Crystal record: Hf4ZrS9Te (P3m1)

The starting structure is that of HfS2 (P-3m1), with 1/10 of the S replaced by Te and 1/5 of the Hf replaced by Zr in one ordered arrangement.

Method
The geometry is from r2SCAN+D3(BJ) (our DFT code, 500 eV cutoff) under symmetry constraints. Values from the hybrid HSE06+D3(BJ) (our DFT code) and rVV10 (our DFT code) follow a separate relaxation.

Computing times, on virtual CPUs of a shared AMD EPYC server
Method | k-points | One run
r2SCAN+D3(BJ) (our DFT code) | 10×10×1 | 88 s on 1 CPU
rVV10 (our DFT code) | 10×10×1 | 48 s on 1 CPU
SCAN+rVV10 (VASP) | 10×10×1 | not given
r2SCAN+SOC (our DFT code) | 10×10×1 | 3.3 min on 4 CPUs
HSE06+D3(BJ) (our DFT code) | 10×10×1 | 2.2 min on 8 CPUs
One run is the wall time to compute the 15-atom cell from scratch, at fixed geometry with those k-points, plus any analysis of its bands, orbitals and charges, which differs between methods.

The formation energy's elemental references include the S8 molecule. HSE06+D3(BJ) (our DFT code): In tests on layered crystals, this functional made a layer's own lattice about 1% too small, and put the layers about 3% too close. HSE06+D3(BJ) tends to make a metal's bands too wide and its moments too large, so a GGA is often nearer to measurement. The density of states is a broadened average over interpolated bands, and can be 20% or more from the value at the Fermi level itself.

Structure
The crystal is trigonal (P3m1). Its primitive cell in extended XYZ format, in Å:
15
Lattice="1.8326 0 3.1742 1.8326 0 -3.1742 0 29.9032 0" pbc="T T T"
S 1.833 4.272 1.058
S 1.833 1.296 -1.058
S 1.833 10.772 1.058
S 1.833 16.628 1.058
S 1.833 13.616 -1.058
S 1.833 22.481 1.058
S 1.833 19.468 -1.058
S 1.833 28.307 1.058
S 1.833 25.321 -1.058
Zr 0 29.749 0
Te 1.833 7.547 -1.058
Hf 0 5.616 0
Hf 0 12.2 0
Hf 0 18.05 0
Hf 0 23.902 0

Properties
Property | r2SCAN+D3(BJ) | HSE06+D3(BJ) | rVV10
Formation energy (eV/atom) | −1.790 | −1.780 | −1.597
Volume per atom (Å³) | 23.19 | 21.92 | 23.55
Bulk modulus (GPa) | n/a | 44 | 38
Density of states within 0.4 eV of E_F (states/eV per atom) | 0.18 | 0.15 | 0.20
Shear modulus (GPa) | n/a | 31 | 24
Highest phonon at Γ (cm⁻¹) | 351 | 367 | 329

It has no band gap in r2SCAN+D3(BJ). It has none in HSE06+D3(BJ) either.

Stability
At 0 K, r2SCAN+D3(BJ) finds no imaginary vibration at the zone centre.